Relaxed structures: Pt4CuAl3

In Pt4CuAl3, one Al atom in 12 (next to 4 Al and 8 Pt) was replaced by Ga or Sn. All runs used one cell of 32 atoms, in which the atoms and the lattice relaxed.

Pt4CuAl3 (C2/m), relaxed in r2SCAN (our DFT code):
{"group": "C2/m", "cell": {"a": 5.634, "b": 5.632, "c": 7.62, "beta": 111.66}, "sites": [["Al", "2b", 0, 0.5, 0], ["Al", "4i", 0.2473, 0, 0.4942], ["Cu", "2a", 0, 0, 0], ["Pt", "8j", 0.1214, 0.25, 0.7433]]}

Pt4CuAl3 (C2/m), relaxed in PBEsol (our DFT code):
{"group": "C2/m", "cell": {"a": 5.608, "b": 5.607, "c": 7.617, "beta": 111.56}, "sites": [["Al", "2b", 0, 0.5, 0], ["Al", "4i", 0.2475, 0, 0.4947], ["Cu", "2a", 0, 0, 0], ["Pt", "8j", 0.1218, 0.25, 0.7439]]}

Pt4CuAl3 (C2/m), relaxed in BEEF-vdW (VASP):
{"group": "C2/m", "cell": {"a": 5.712, "b": 5.71, "c": 7.691, "beta": 111.79}, "sites": [["Al", "2b", 0, 0.5, 0], ["Al", "4i", 0.2474, 0, 0.4945], ["Cu", "2a", 0, 0, 0], ["Pt", "8j", 0.1207, 0.25, 0.7416]]}

Pt4CuAl3 (C2/m), relaxed in HSE06 (our DFT code):
{"group": "C2/m", "cell": {"a": 5.631, "b": 5.63, "c": 7.62, "beta": 111.63}, "sites": [["Al", "2b", 0, 0.5, 0], ["Al", "4i", 0.2471, 0, 0.4938], ["Cu", "2a", 0, 0, 0], ["Pt", "8j", 0.1206, 0.25, 0.7417]]}

Ga substituting for Al (next to 4 Al and 8 Pt) in Pt4CuAl3 (C2/m), 1 in 12, relaxed in r2SCAN (our DFT code):
32
Lattice="1.9935 1.9935 -7.0964 -0.0009 -7.9652 0.0022 -7.9652 -0.0009 0.0022" pbc="T T T"
Cu -5.966 -5.966 -7.085
Cu -1.997 -5.964 -7.089
Cu -5.964 -1.997 -7.089
Al 0.007 0.007 -7.088
Pt -3.984 -5.975 -5.263
Pt 0.001 -5.973 -5.265
Pt -5.975 -3.984 -5.263
Pt -1.989 -3.988 -5.289
Pt -3.988 -1.989 -5.289
Pt 0.007 -1.991 -5.294
Pt -5.973 0.001 -5.265
Pt -1.991 0.007 -5.294
Al -5.974 -5.974 -3.588
Al -1.992 -5.974 -3.586
Al -5.974 -1.992 -3.586
Ga -1.992 -1.992 -3.595
Al -3.976 -3.976 -3.502
Al -0.005 -3.975 -3.503
Al -3.975 -0.005 -3.503
Al -0.004 -0.004 -3.507
Pt -3.985 -5.973 -1.829
Pt 0.004 -5.973 -1.831
Pt -5.973 -3.985 -1.829
Pt -1.99 -3.991 -1.795
Pt -3.991 -1.99 -1.795
Pt 0.009 -1.989 -1.8
Pt -5.973 0.004 -1.831
Pt -1.989 0.009 -1.8
Al -5.979 -5.979 0.001
Al -1.988 -5.979 -0.007
Cu -3.991 -3.991 -0.002
Al -5.979 -1.988 -0.007

Ga substituting for Al (next to 4 Al and 8 Pt) in Pt4CuAl3 (C2/m), 1 in 12, relaxed in PBEsol (our DFT code):
32
Lattice="1.9846 1.9846 -7.0958 0.0001 -7.9297 0.0025 -7.9297 0.0001 0.0025" pbc="T T T"
Cu -5.939 -5.939 -7.084
Cu -1.986 -5.938 -7.088
Cu -5.938 -1.986 -7.088
Al 0.007 0.007 -7.089
Pt -3.965 -5.947 -5.267
Pt 0.002 -5.946 -5.269
Pt -5.947 -3.965 -5.267
Pt -1.98 -3.969 -5.291
Pt -3.969 -1.98 -5.291
Pt 0.006 -1.982 -5.295
Pt -5.946 0.002 -5.269
Pt -1.982 0.006 -5.295
Al -5.946 -5.946 -3.583
Al -1.982 -5.947 -3.582
Al -5.947 -1.982 -3.582
Ga -1.982 -1.982 -3.59
Al -3.958 -3.958 -3.505
Al -0.004 -3.958 -3.506
Al -3.958 -0.004 -3.506
Al -0.004 -0.004 -3.51
Pt -3.967 -5.946 -1.823
Pt 0.005 -5.946 -1.825
Pt -5.946 -3.967 -1.823
Pt -1.98 -3.972 -1.792
Pt -3.972 -1.98 -1.792
Pt 0.01 -1.981 -1.797
Pt -5.946 0.005 -1.825
Pt -1.981 0.01 -1.797
Al -5.951 -5.951 0.001
Al -1.979 -5.952 -0.005
Cu -3.972 -3.972 -0.001
Al -5.952 -1.979 -0.005

Ga substituting for Al (next to 4 Al and 8 Pt) in Pt4CuAl3 (C2/m), 1 in 12, relaxed in BEEF-vdW (VASP):
32
Lattice="2.0206 2.0206 -7.1537 -0.001 -8.0799 0.0005 -8.0799 -0.001 0.0005" pbc="T T T"
Cu -2.031 -6.048 -7.151
Cu -6.048 -2.031 -7.151
Cu -6.05 -6.05 -7.144
Al 0.005 0.005 -7.147
Pt -4.042 -6.062 -5.294
Pt 0 -6.06 -5.298
Pt -6.062 -4.042 -5.294
Pt -2.019 -4.049 -5.323
Pt -4.049 -2.019 -5.323
Pt 0.009 -2.02 -5.332
Pt -6.06 0 -5.298
Pt -2.02 0.009 -5.332
Al -6.061 -6.061 -3.619
Al -2.021 -6.061 -3.615
Al -6.061 -2.021 -3.615
Ga -2.02 -2.02 -3.62
Al -4.033 -4.033 -3.534
Al -0.006 -4.033 -3.534
Al -4.033 -0.006 -3.534
Al -0.006 -0.006 -3.538
Pt -4.045 -6.06 -1.863
Pt 0.004 -6.06 -1.862
Pt -6.06 -4.045 -1.863
Pt -6.06 0.004 -1.862
Pt -2.019 -4.052 -1.816
Pt -4.052 -2.019 -1.816
Pt 0.013 -2.018 -1.82
Pt -2.018 0.013 -1.82
Al -6.065 -6.065 -0.002
Al -2.016 -6.065 -0.008
Cu -4.053 -4.053 -0.004
Al -6.065 -2.016 -0.008

Ga substituting for Al (next to 4 Al and 8 Pt) in Pt4CuAl3 (C2/m), 1 in 12, relaxed in HSE06 (our DFT code):
32
Lattice="1.9936 1.9936 -7.0958 -0.0006 -7.9636 0.0029 -7.9636 -0.0006 0.0029" pbc="T T T"
Cu -5.964 -5.964 -7.082
Cu -1.995 -5.963 -7.088
Cu -5.963 -1.995 -7.088
Al 0.007 0.007 -7.088
Pt 0.001 -5.971 -5.253
Pt -1.988 -3.988 -5.276
Pt -3.988 -1.988 -5.276
Pt 0.008 -1.99 -5.281
Pt -5.971 0.001 -5.253
Pt -1.99 0.008 -5.281
Pt -3.982 -5.973 -5.249
Pt -5.973 -3.982 -5.249
Al -5.972 -5.972 -3.589
Al -1.991 -5.972 -3.588
Al -5.972 -1.991 -3.588
Ga -1.991 -1.991 -3.595
Al -3.975 -3.975 -3.498
Al -0.003 -3.975 -3.499
Al -3.975 -0.003 -3.499
Al -0.003 -0.003 -3.504
Pt -3.984 -5.972 -1.839
Pt 0.004 -5.972 -1.841
Pt -5.972 -3.984 -1.839
Pt -1.989 -3.99 -1.806
Pt -3.99 -1.989 -1.806
Pt 0.01 -1.989 -1.811
Pt -5.972 0.004 -1.841
Pt -1.989 0.01 -1.811
Al -5.977 -5.977 0.001
Al -1.987 -5.977 -0.006
Cu -3.989 -3.989 -0.001
Al -5.977 -1.987 -0.006

Sn substituting for Al (next to 4 Al and 8 Pt) in Pt4CuAl3 (C2/m), 1 in 12, relaxed in r2SCAN (our DFT code):
32
Lattice="2.0076 2.0076 -7.1122 -0.001 -8.0197 0.0027 -8.0197 -0.001 0.0027" pbc="T T T"
Cu -5.998 -5.998 -7.087
Al 0.016 -4.023 -7.103
Al -4.023 0.016 -7.103
Al 0.02 0.02 -7.105
Pt 0.037 -2 -5.371
Pt -2 0.037 -5.371
Pt -4.013 -6.016 -5.262
Pt 0.004 -6.015 -5.268
Pt -6.016 -4.013 -5.262
Pt -2.002 -4.046 -5.348
Pt -4.046 -2.002 -5.348
Pt -6.015 0.004 -5.268
Al -6.014 -6.014 -3.597
Al -2.006 -6.015 -3.597
Al -6.015 -2.006 -3.597
Sn -2.003 -2.003 -3.589
Al -4.034 -4.034 -3.501
Al 0.026 -4.035 -3.506
Al -4.035 0.026 -3.506
Al 0.028 0.028 -3.514
Pt -4.02 -6.015 -1.841
Pt 0.011 -6.016 -1.843
Pt -6.015 -4.02 -1.841
Pt 0.046 -2.001 -1.758
Pt -6.016 0.011 -1.843
Pt -2.001 0.046 -1.758
Pt -2.004 -4.054 -1.744
Pt -4.054 -2.004 -1.744
Cu -4.028 -7.999 -0.007
Al -6.029 -6.029 -0.008
Cu -7.999 -4.028 -0.007
Cu -4.033 -4.033 -0.008

Sn substituting for Al (next to 4 Al and 8 Pt) in Pt4CuAl3 (C2/m), 1 in 12, relaxed in PBEsol (our DFT code):
32
Lattice="1.9974 1.9974 -7.1264 -0.0015 -7.9751 0.0037 -7.9751 -0.0015 0.0037" pbc="T T T"
Cu -5.964 -5.964 -7.1
Al 0.016 -3.999 -7.116
Al -3.999 0.016 -7.116
Al 0.019 0.019 -7.122
Pt -1.991 -4.022 -5.358
Pt -4.022 -1.991 -5.358
Pt 0.037 -1.988 -5.378
Pt -1.988 0.037 -5.378
Pt -3.99 -5.982 -5.277
Pt 0.004 -5.981 -5.285
Pt -5.982 -3.99 -5.277
Pt -5.981 0.004 -5.285
Al -5.98 -5.98 -3.6
Al -1.994 -5.981 -3.599
Al -5.981 -1.994 -3.599
Sn -1.991 -1.991 -3.592
Al -4.012 -4.012 -3.511
Al 0.026 -4.013 -3.517
Al -4.013 0.026 -3.517
Al 0.028 0.028 -3.526
Pt -3.997 -5.981 -1.837
Pt 0.011 -5.982 -1.842
Pt -5.981 -3.997 -1.837
Pt 0.045 -1.99 -1.758
Pt -5.982 0.011 -1.842
Pt -1.99 0.045 -1.758
Pt -1.993 -4.031 -1.747
Pt -4.031 -1.993 -1.747
Cu -4.006 -7.957 -0.004
Al -5.995 -5.995 -0.006
Cu -7.957 -4.006 -0.004
Cu -4.009 -4.009 -0.005

Sn substituting for Al (next to 4 Al and 8 Pt) in Pt4CuAl3 (C2/m), 1 in 12, relaxed in BEEF-vdW (VASP):
32
Lattice="2.0378 2.0378 -7.1572 0.0002 -8.1441 0.002 -8.1441 0.0002 0.002" pbc="T T T"
Al 0.019 0.019 -7.152
Cu -6.083 -6.083 -7.132
Al 0.017 -4.087 -7.145
Al -4.087 0.017 -7.145
Pt -2.032 -4.114 -5.369
Pt -4.114 -2.032 -5.369
Pt 0.042 -2.031 -5.405
Pt -2.031 0.042 -5.405
Pt -4.075 -6.11 -5.28
Pt 0.005 -6.11 -5.293
Pt -6.11 -4.075 -5.28
Pt -6.11 0.005 -5.293
Al -6.108 -6.108 -3.623
Al -2.035 -6.111 -3.618
Al -6.111 -2.035 -3.618
Sn -2.031 -2.031 -3.604
Al -4.091 -4.091 -3.526
Al 0.021 -4.094 -3.532
Al -4.094 0.021 -3.532
Al 0.024 0.024 -3.542
Pt -4.084 -6.108 -1.877
Pt 0.015 -6.11 -1.876
Pt -6.108 -4.084 -1.877
Pt -6.11 0.015 -1.876
Pt -2.034 -4.125 -1.754
Pt -4.125 -2.034 -1.754
Pt 0.055 -2.031 -1.765
Pt -2.031 0.055 -1.765
Cu -4.098 -8.114 -0.01
Al -6.121 -6.121 -0.009
Cu -8.114 -4.098 -0.01
Cu -4.104 -4.104 -0.009

Sn substituting for Al (next to 4 Al and 8 Pt) in Pt4CuAl3 (C2/m), 1 in 12, relaxed in HSE06 (our DFT code):
32
Lattice="2.0061 2.0061 -7.1152 0.0004 -8.0141 0.003 -8.0141 0.0004 0.003" pbc="T T T"
Cu -5.992 -5.992 -7.088
Al 0.016 -4.019 -7.108
Al -4.019 0.016 -7.108
Al 0.019 0.019 -7.105
Pt 0.036 -2 -5.361
Pt -2 0.036 -5.361
Pt -4.008 -6.011 -5.251
Pt 0.004 -6.01 -5.26
Pt -6.011 -4.008 -5.251
Pt -2 -4.041 -5.335
Pt -4.041 -2 -5.335
Pt -6.01 0.004 -5.26
Al -6.009 -6.009 -3.602
Al -2.003 -6.011 -3.601
Al -6.011 -2.003 -3.601
Sn -2 -2 -3.591
Al -4.031 -4.031 -3.499
Al 0.026 -4.032 -3.504
Al -4.032 0.026 -3.504
Al 0.028 0.028 -3.514
Pt -4.015 -6.01 -1.853
Pt 0.011 -6.012 -1.855
Pt -6.01 -4.015 -1.853
Pt -6.012 0.011 -1.855
Pt -2.001 -4.05 -1.761
Pt -4.05 -2.001 -1.761
Pt 0.045 -1.999 -1.77
Pt -1.999 0.045 -1.77
Cu -4.024 -7.993 -0.005
Al -6.024 -6.024 -0.008
Cu -7.993 -4.024 -0.005
Cu -4.029 -4.029 -0.009
